Relaxed structures: InAlPSb

In InAlPSb, a fraction x of the Al atoms was replaced by Ga. Every composition used one cell of 8 atoms with 2 of these sites, and the atoms and the lattice relaxed.

InAlPSb (Cm), relaxed in r2SCAN (our DFT code):
{"group": "Cm", "cell": {"a": 14.189, "b": 4.244, "c": 7.36, "beta": 99.99}, "sites": [["Al", "2a", 0.2405, 0, 0.728], ["Al", "2a", 0.4908, 0.5, 0.0179], ["In", "2a", 0.0097, 0.5, 0.4894], ["In", "2a", 0.2605, 0.5, 0.2666], ["P", "2a", 0.1939, 0.5, 0.5711], ["P", "2a", 0.4446, 0.5, 0.3106], ["Sb", "2a", 0.1802, 0, 0.0503], ["Sb", "2a", 0.4299, 0, 0.8161]]}

InAlPSb (Cm), relaxed in PBEsol (our DFT code):
{"group": "Cm", "cell": {"a": 14.126, "b": 4.23, "c": 7.327, "beta": 100.01}, "sites": [["Al", "2a", 0.2403, 0, 0.7272], ["Al", "2a", 0.4906, 0.5, 0.0182], ["In", "2a", 0.01, 0.5, 0.4892], ["In", "2a", 0.2606, 0.5, 0.2668], ["P", "2a", 0.1938, 0.5, 0.5706], ["P", "2a", 0.4444, 0.5, 0.312], ["Sb", "2a", 0.1803, 0, 0.0506], ["Sb", "2a", 0.43, 0, 0.8154]]}

InAlPSb (Cm), relaxed in LDA (SIESTA):
{"group": "Cm", "cell": {"a": 14.058, "b": 4.213, "c": 7.297, "beta": 99.99}, "sites": [["Al", "2a", 0.2404, 0, 0.7278], ["Al", "2a", 0.4909, 0.5, 0.0172], ["In", "2a", 0.0096, 0.5, 0.4894], ["In", "2a", 0.2603, 0.5, 0.2669], ["P", "2a", 0.1937, 0.5, 0.5711], ["P", "2a", 0.4444, 0.5, 0.3112], ["Sb", "2a", 0.1806, 0, 0.0511], ["Sb", "2a", 0.4301, 0, 0.8153]]}

In2AlGaP2Sb2 (Cm), relaxed in PBEsol (our DFT code):
{"group": "Cm", "cell": {"a": 14.098, "b": 4.223, "c": 7.321, "beta": 100.04}, "sites": [["Al", "2a", 0.24, 0, 0.7276], ["Ga", "2a", 0.4908, 0.5, 0.0174], ["In", "2a", 0.0098, 0.5, 0.4892], ["In", "2a", 0.2606, 0.5, 0.2665], ["P", "2a", 0.1942, 0.5, 0.5706], ["P", "2a", 0.4446, 0.5, 0.3109], ["Sb", "2a", 0.1797, 0, 0.0505], ["Sb", "2a", 0.4303, 0, 0.8173]]}

In2AlGaP2Sb2 (Cm), relaxed in LDA (SIESTA):
{"group": "Cm", "cell": {"a": 14.033, "b": 4.207, "c": 7.288, "beta": 100.02}, "sites": [["Al", "2a", 0.2401, 0, 0.728], ["Ga", "2a", 0.4911, 0.5, 0.0166], ["In", "2a", 0.0096, 0.5, 0.4895], ["In", "2a", 0.2603, 0.5, 0.2664], ["P", "2a", 0.1941, 0.5, 0.571], ["P", "2a", 0.4445, 0.5, 0.3107], ["Sb", "2a", 0.18, 0, 0.0509], ["Sb", "2a", 0.4304, 0, 0.817]]}

InGaPSb (Cm), relaxed in r2SCAN (our DFT code):
{"group": "Cm", "cell": {"a": 14.142, "b": 4.236, "c": 7.357, "beta": 99.96}, "sites": [["Ga", "2a", 0.2411, 0, 0.7318], ["Ga", "2a", 0.4902, 0.5, 0.0161], ["In", "2a", 0.01, 0.5, 0.4881], ["In", "2a", 0.2604, 0.5, 0.267], ["P", "2a", 0.194, 0.5, 0.5707], ["P", "2a", 0.4446, 0.5, 0.3093], ["Sb", "2a", 0.1794, 0, 0.0506], ["Sb", "2a", 0.4302, 0, 0.8165]]}

InGaPSb (Cm), relaxed in PBEsol (our DFT code):
{"group": "Cm", "cell": {"a": 14.083, "b": 4.217, "c": 7.328, "beta": 99.96}, "sites": [["Ga", "2a", 0.2409, 0, 0.7308], ["Ga", "2a", 0.4901, 0.5, 0.0166], ["In", "2a", 0.0102, 0.5, 0.4882], ["In", "2a", 0.2605, 0.5, 0.2673], ["P", "2a", 0.194, 0.5, 0.5704], ["P", "2a", 0.4445, 0.5, 0.3103], ["Sb", "2a", 0.1794, 0, 0.0504], ["Sb", "2a", 0.4303, 0, 0.816]]}

InGaPSb (Cm), relaxed in LDA (SIESTA):
{"group": "Cm", "cell": {"a": 14.022, "b": 4.201, "c": 7.293, "beta": 99.97}, "sites": [["Ga", "2a", 0.241, 0, 0.7313], ["Ga", "2a", 0.4904, 0.5, 0.0158], ["In", "2a", 0.0099, 0.5, 0.4886], ["In", "2a", 0.2603, 0.5, 0.267], ["P", "2a", 0.1939, 0.5, 0.5705], ["P", "2a", 0.4445, 0.5, 0.3101], ["Sb", "2a", 0.1797, 0, 0.0508], ["Sb", "2a", 0.4304, 0, 0.8159]]}
